Relaxed structures: Sc5InN6

One point defect at a time was put into Sc5InN6: N vacancy (next to 2 In and 4 Sc); N vacancy (next to 6 Sc); N vacancy (next to 1 In and 5 Sc). The perfect cell has 36 atoms. Its lattice was held, and the atoms relaxed.

Sc5InN6 (C2/m), relaxed in PBEsol (VASP):
{"group": "C2/m", "cell": {"a": 10.539, "b": 3.192, "c": 9.018, "beta": 115.31}, "sites": [["In", "2d", 0, 0.5, 0.5], ["N", "4i", 0.0011, 0.5, 0.7577], ["N", "4i", 0.1679, 0, 0.0835], ["N", "4i", 0.175, 0, 0.5879], ["Sc", "2b", 0, 0.5, 0], ["Sc", "4i", 0.1666, 0, 0.3318], ["Sc", "4i", 0.1671, 0, 0.835]]}

A neutral N vacancy (next to 2 In and 4 Sc) in Sc5InN6 (C2/m), 36-atom cell, relaxed in PBEsol (VASP):
35
Lattice="-5.2696 -4.7874 0.0072 -5.2696 4.7874 0.0072 3.8436 0 -8.1577" pbc="T T T"
Sc -1.407 -3.192 -8.129
N 0.041 1.596 -7.462
N 0.034 -1.604 -7.445
N -5.235 0.008 -7.438
Sc -3.767 1.596 -6.894
Sc -3.836 -1.594 -6.816
Sc 1.434 -0.002 -6.823
N -2.358 0.014 -6.172
N -2.358 3.178 -6.172
N -2.326 -3.192 -6.141
Sc -1.031 -1.501 -5.464
Sc -6.301 -0.095 -5.456
Sc -0.928 1.596 -5.446
N -4.85 -1.582 -4.786
N 0.42 -0.014 -4.793
In -3.338 -3.192 -4.069
In -3.409 0.077 -4.086
In -3.409 3.115 -4.086
N -1.835 -1.598 -3.377
N -7.105 0.002 -3.37
N -1.811 1.596 -3.344
Sc -5.748 -1.604 -2.69
Sc -0.478 0.008 -2.697
Sc -5.769 1.596 -2.59
N -4.32 -3.192 -1.973
N -4.333 0.012 -1.969
N -4.333 3.179 -1.969
Sc -2.878 -1.578 -1.361
Sc -8.147 -0.018 -1.354
Sc -2.843 1.596 -1.324
N -6.712 -1.593 -0.668
N -1.442 -0.003 -0.675
N -6.71 1.596 -0.671
Sc -5.251 -0.013 -0.001
Sc -5.251 3.205 -0.001

A neutral N vacancy (next to 6 Sc) in Sc5InN6 (C2/m), 36-atom cell, relaxed in PBEsol (VASP):
35
Lattice="-5.2696 -4.7874 0.0072 -5.2696 4.7874 0.0072 3.8436 0 -8.1577" pbc="T T T"
Sc -1.435 0 -8.148
N 0.025 -1.61 -7.469
N 0.025 1.61 -7.469
Sc -3.775 -1.656 -6.766
Sc 1.448 0 -6.833
Sc -3.775 1.656 -6.766
N -2.36 -3.192 -6.179
N -2.38 0 -6.174
N -2.36 3.192 -6.179
Sc -0.933 -1.591 -5.453
Sc -0.933 1.591 -5.453
Sc -6.278 0 -5.351
N -4.858 -1.576 -4.803
N 0.434 0 -4.786
N -4.858 1.576 -4.803
In -3.363 -3.177 -4.068
In -3.335 0 -4.07
In -3.363 3.177 -4.068
N -1.852 -1.606 -3.367
N -1.852 1.606 -3.367
N -7.115 0 -3.348
Sc -5.723 -1.608 -2.693
Sc -0.489 0 -2.688
Sc -5.723 1.608 -2.693
N -4.331 -3.201 -1.96
N -4.332 0 -1.978
N -4.331 3.201 -1.96
Sc -8.106 0 -1.422
Sc -2.88 -1.597 -1.334
Sc -2.88 1.597 -1.334
N -6.72 -1.593 -0.668
N -1.435 0 -0.675
N -6.72 1.593 -0.668
Sc -5.316 -3.133 -0.023
Sc -5.316 3.133 -0.023

A neutral N vacancy (next to 1 In and 5 Sc) in Sc5InN6 (C2/m), 36-atom cell, relaxed in PBEsol (VASP):
35
Lattice="-5.2696 -4.7874 0.0072 -5.2696 4.7874 0.0072 3.8436 0 -8.1577" pbc="T T T"
Sc -1.473 0 -8.055
N 0.016 -1.585 -7.508
N -5.245 0 -7.466
N 0.016 1.585 -7.508
Sc -3.841 -1.591 -6.765
Sc 1.442 0 -6.84
Sc -3.841 1.591 -6.765
N -2.367 -3.189 -6.174
N -2.371 0 -6.169
N -2.367 3.189 -6.174
Sc -6.234 0 -5.464
Sc -0.97 -1.584 -5.446
Sc -0.97 1.584 -5.446
N -4.859 -1.611 -4.796
N 0.419 0 -4.797
N -4.859 1.611 -4.796
In -3.354 -3.203 -4.092
In -3.354 3.203 -4.092
In -3.441 0 -3.874
N -1.829 -1.607 -3.362
N -7.075 0 -3.351
N -1.829 1.607 -3.362
Sc -5.792 -1.666 -2.763
Sc -5.792 1.666 -2.763
Sc -0.461 0 -2.696
N -4.311 -3.174 -1.989
N -4.311 3.174 -1.989
Sc -2.797 -1.673 -1.306
Sc -8.119 0 -1.333
Sc -2.797 1.673 -1.306
N -6.694 -1.586 -0.693
N -1.465 0 -0.706
N -6.694 1.586 -0.693
Sc -5.248 -3.182 0.005
Sc -5.248 3.182 0.005
